Crystal record: Ge2MoTe4 (C2/m)

This crystal was derived from Ge2SnTe4 (C2/m) by replacing Sn by Mo.

How was it computed?
We optimised the atoms and lattice with plane-wave r2SCAN in VASP, keeping the symmetry. For comparison we relaxed it with PBEsol (VASP) and GAM (VASP).

Computing times, on virtual CPUs of a shared AMD EPYC server
Method | k-points | One run
r2SCAN (VASP) | 10×6×10 | not given
r2SCAN (GPAW) | 10×6×10 | 18 min on 8 CPUs
PBEsol (VASP) | 10×6×10 | not given
GAM (VASP) | 10×6×10 | not given
MS2 (VASP) | 10×6×10 | not given
PBEsol+DMFT (w2dynamics) | 10×6×10 | not given
One run is the wall time to compute the 7-atom cell from scratch, at fixed geometry with those k-points, plus any analysis of its bands, orbitals and charges, which differs between methods. DMFT's k-points and times are for primitive cells, which can have fewer atoms, and one run covers its bands and all the iterations of its loop.

A machine-learned potential finds that this structure, once disturbed, distorts and gains at least 30 meV per atom. GAM is a nonseparable gradient functional of the Minnesota family, made for molecules, including those with transition metals. The density of states is a broadened average over interpolated bands, and can be 20% or more from the value at the Fermi level itself.

Where are the atoms?
The crystal is monoclinic (C2/m). Its primitive cell in POSCAR format:
Ge2MoTe4
1.0
-3.5631 0 0
0 -3.3334 6.829
1.7815 8.44 -0.0408
Ge Mo Te
2 1 4
Direct
0.2065 0.243 0.413
0.7935 0.757 0.587
0 0 0
0.0966 0.4024 0.1933
0.9034 0.5976 0.8067
0.3886 0.0578 0.7771
0.6114 0.9422 0.2229

What does the calculation predict?
Method | Formation energy (eV/atom) | Volume per atom (Å³) | Density of states at E_F (states/eV per atom)
r2SCAN | 0.070 | 29.27 | 0.33
PBEsol | 0.043 | 26.10 | 0.43
GAM | 0.154 | 33.13 | 0.44

It has no band gap in r2SCAN, and the states at the Fermi level are mainly Mo d and Te p. The hybrid HSE06 in the program VASP has no result, as it failed a test of convergence. The machine-learned potential SevenNet-l3i5 has no result, as it relaxes the crystal to another structure. Dynamical mean-field theory (PBEsol+DMFT in w2dynamics; U = 3.2 eV and J = 0.53 eV on Mo d; a static U of 2 eV on Te p) describes the paramagnet at 600 K. Such results depend on U and J, and some true Mott insulators stay metals. The paramagnet is a Fermi liquid. It has a mass enhancement of 1.2 and no large unscreened d moment.

What is known of its stability?
In r2SCAN it is unstable against its elements.